YZn2AlGa (P4/nmm)

This crystal was built from YCu2Ga2 (P4/nmm) by replacing Cu by Zn, then making a 1 + 1 superlattice of Ga and Al (110) planes.

How was it computed?
Structure relaxed by r2SCAN in the program VASP. Relaxed separately: PBEsol (VASP) and the machine-learned potential PET-MAD-S 1.6.

Computing times, on virtual CPUs of a shared Intel Xeon server
Method | k-points | One run
r2SCAN (VASP) | 8×8×3 | not given
r2SCAN (GPAW) | 8×8×3 | 2.5 min on 8 CPUs
PBEsol (VASP) | 8×8×3 | not given
SCAN (VASP) | 8×8×3 | not given
TASK (VASP) | 8×8×3 | not given
PET-MAD-S 1.6 | n/a | under 1 s on 1 CPU
One run is the wall time to compute the 10-atom cell from scratch, at fixed geometry with those k-points, plus any analysis of its bands, orbitals and charges, which differs between methods.

The density of states is a broadened average over interpolated bands, and can be 20% or more from the value at the Fermi level itself.

What does the calculation predict?
Property | r2SCAN | PBEsol | PET-MAD-S 1.6
Formation energy (eV/atom) | −0.505 | −0.462 | −0.512
Volume per atom (Å³) | 18.00 | 17.66 | 17.97
Bulk modulus (GPa) | n/a | n/a | 84
Density of states within 0.4 eV of E_F (states/eV per atom) | 0.25 | 0.27 | n/a

It has no band gap in r2SCAN.

What is known of its stability?
At 0 K, PET-MAD-S 1.6 finds no imaginary vibration in a supercell of 40 atoms.

Where are the atoms?
The crystal is tetragonal (P4/nmm). Its primitive cell in extended XYZ format, in Å:
10
Lattice="0 -2.8866 -2.8866 0 -2.8866 2.8866 -10.7994 0 0" pbc="T T T"
Zn 0 0 0
Zn 0 -2.887 0
Zn -6.93 -1.443 1.443
Zn -3.869 -1.443 -1.443
Al -5.4 0 0
Al -5.4 -2.887 0
Ga -9.32 -1.443 1.443
Ga -1.479 -1.443 -1.443
Y -2.654 -1.443 1.443
Y -8.145 -1.443 -1.443